Relaxed structures: BeCdSe2

One point defect at a time was put into BeCdSe2: Se vacancy; F interstitial. The perfect cell has 32 atoms. Its lattice was held, and the atoms relaxed.

BeCdSe2 (P-4m2), relaxed in r2SCAN+rVV10:
{"group": "P-4m2", "cell": {"a": 3.895, "c": 5.855}, "sites": [["Be", "1c", 0.5, 0.5, 0.5], ["Cd", "1a", 0, 0, 0], ["Se", "2g", 0, 0.5, 0.2974]]}

A neutral Se vacancy in BeCdSe2 (P-4m2), 32-atom cell, relaxed in r2SCAN:
{"group": "Fmm2", "cell": {"a": 15.65, "b": 15.65, "c": 11.745}, "sites": [["Be", "8c", 0, 0.1209, 0.3742], ["Be", "8c", 0, 0.1562, 0.8561], ["Be", "16e", 0.2489, 0.1232, 0.3793], ["Cd", "8d", 0.0866, 0, 0.0992], ["Cd", "8d", 0.1293, 0, 0.6238], ["Cd", "16e", 0.1279, 0.2442, 0.1309], ["Se", "4a", 0, 0, 0.4811], ["Se", "8b", 0.25, 0.25, 0.4784], ["Se", "8c", 0, 0.2428, 0.4825], ["Se", "8d", 0.2385, 0, 0.9849], ["Se", "16e", 0.1231, 0.1249, 0.7768], ["Se", "16e", 0.1259, 0.1176, 0.2741]]}

A neutral Se vacancy in BeCdSe2 (P-4m2), 32-atom cell, relaxed in PBEsol:
{"group": "Fmm2", "cell": {"a": 15.541, "b": 15.541, "c": 11.632}, "sites": [["Be", "8c", 0, 0.1212, 0.3737], ["Be", "8c", 0, 0.1538, 0.859], ["Be", "16e", 0.2488, 0.1232, 0.3789], ["Cd", "8d", 0.0869, 0, 0.0976], ["Cd", "8d", 0.1292, 0, 0.6238], ["Cd", "16e", 0.1278, 0.2446, 0.1314], ["Se", "4a", 0, 0, 0.4807], ["Se", "8b", 0.25, 0.25, 0.4781], ["Se", "8c", 0, 0.2424, 0.4831], ["Se", "8d", 0.2384, 0, 0.9847], ["Se", "16e", 0.1237, 0.1246, 0.7773], ["Se", "16e", 0.1255, 0.1167, 0.2733]]}

A neutral Se vacancy in BeCdSe2 (P-4m2), 32-atom cell, relaxed in r2SCAN+rVV10:
{"group": "Fmm2", "cell": {"a": 15.579, "b": 15.579, "c": 11.71}, "sites": [["Be", "8c", 0, 0.1209, 0.3737], ["Be", "8c", 0, 0.155, 0.8578], ["Be", "16e", 0.2487, 0.1231, 0.3792], ["Cd", "8d", 0.0867, 0, 0.0974], ["Cd", "8d", 0.1292, 0, 0.624], ["Cd", "16e", 0.128, 0.2445, 0.1312], ["Se", "4a", 0, 0, 0.4811], ["Se", "8b", 0.25, 0.25, 0.4783], ["Se", "8c", 0, 0.2426, 0.483], ["Se", "8d", 0.2387, 0, 0.9851], ["Se", "16e", 0.1233, 0.1246, 0.7773], ["Se", "16e", 0.1259, 0.1171, 0.2734]]}

A neutral F interstitial in BeCdSe2 (P-4m2), 32-atom cell, relaxed in r2SCAN:
33
Lattice="0 -7.8249 5.8727 7.8249 0 5.8727 -7.8249 0 5.8727" pbc="T T T"
Se 0.003 -1.92 1.814
Be 2.016 -1.968 3.004
Be -1.921 -1.918 2.964
Se 2.015 -0.084 4.239
Cd 0.008 -7.761 5.905
Cd -3.915 -3.786 5.859
Cd 0.062 -3.828 5.927
Cd 3.969 -3.828 5.927
Se -3.879 -5.755 7.616
Se 0.059 -1.859 7.646
Se 3.972 -1.859 7.646
Se -0.081 -5.758 7.668
Se 4.112 -5.758 7.668
Se -3.797 -1.92 7.686
Be 2.016 -6.615 8.278
Be -5.809 -5.813 8.806
Be -1.963 -5.763 8.839
Be 5.994 -5.763 8.839
Be -1.873 -1.918 8.837
Be 2.016 -1.807 8.871
Se -1.908 -7.752 9.99
Se -5.809 -3.903 10.047
Se 2.016 -3.709 9.997
Se -1.905 -3.834 10.058
Se 5.936 -3.834 10.058
Cd 0.121 -3.786 11.731
Cd -3.802 -7.761 11.778
Cd 0.001 -7.729 11.777
Cd 4.03 -7.729 11.777
F -5.809 -7.616 13.048
Se 0.085 -5.755 13.489
Se -1.886 -7.752 15.863
Se 2.016 -7.701 15.859

A neutral F interstitial in BeCdSe2 (P-4m2), 32-atom cell, relaxed in PBEsol:
33
Lattice="0 -7.7707 5.8162 7.7707 0 5.8162 -7.7707 0 5.8162" pbc="T T T"
Se 0.006 -1.907 1.787
Be -1.905 -1.907 2.935
Be 2.002 -1.938 2.959
Se 2.002 -0.08 4.216
Cd -0.011 -7.701 5.845
Cd -3.908 -3.763 5.792
Cd 0.065 -3.796 5.865
Cd 3.939 -3.796 5.865
Se -3.857 -5.711 7.548
Se -0.086 -5.714 7.59
Se 4.089 -5.714 7.59
Se -3.774 -1.907 7.603
Se 0.062 -1.848 7.581
Se 3.941 -1.848 7.581
Be 2.002 -6.529 8.225
Be -5.769 -5.782 8.731
Be -1.956 -5.716 8.755
Be 5.959 -5.716 8.755
Be -1.862 -1.907 8.751
Be 2.002 -1.813 8.788
Se -1.883 -7.696 9.882
Se -5.769 -3.87 9.942
Se 2.002 -3.752 9.852
Se -1.888 -3.805 9.964
Se 5.892 -3.805 9.964
Cd 0.141 -3.763 11.608
Cd -3.756 -7.701 11.662
Cd -0.002 -7.676 11.673
Cd 4.005 -7.676 11.673
F -5.769 -7.562 12.957
Se 0.089 -5.711 13.365
Se -1.885 -7.696 15.698
Se 2.002 -7.665 15.725

A neutral F interstitial in BeCdSe2 (P-4m2), 32-atom cell, relaxed in r2SCAN+rVV10:
33
Lattice="0 -7.7893 5.855 7.7893 0 5.855 -7.7893 0 5.855" pbc="T T T"
Se 0.004 -1.913 1.806
Be 2.006 -1.956 2.991
Be -1.913 -1.911 2.956
Se 2.006 -0.078 4.229
Cd -3.908 -3.771 5.837
Cd 0.004 -7.724 5.89
Cd 0.065 -3.807 5.908
Cd 3.948 -3.807 5.908
Se -3.863 -5.726 7.595
Se -0.083 -5.727 7.645
Se 4.096 -5.727 7.645
Se 0.06 -1.848 7.623
Se 3.952 -1.848 7.623
Se -3.781 -1.913 7.661
Be 2.006 -6.571 8.256
Be -5.783 -5.793 8.783
Be -1.957 -5.733 8.816
Be 5.97 -5.733 8.816
Be -1.864 -1.911 8.811
Be 2.006 -1.809 8.843
Se 2.006 -3.725 9.945
Se -1.898 -7.716 9.957
Se -5.783 -3.887 10.016
Se -1.895 -3.815 10.033
Se 5.908 -3.815 10.033
Cd -3.781 -7.724 11.745
Cd -0.001 -7.69 11.742
Cd 4.014 -7.69 11.742
Cd 0.131 -3.771 11.692
F -5.783 -7.579 13.012
Se 0.086 -5.726 13.45
Se -1.878 -7.716 15.812
Se 2.006 -7.676 15.818
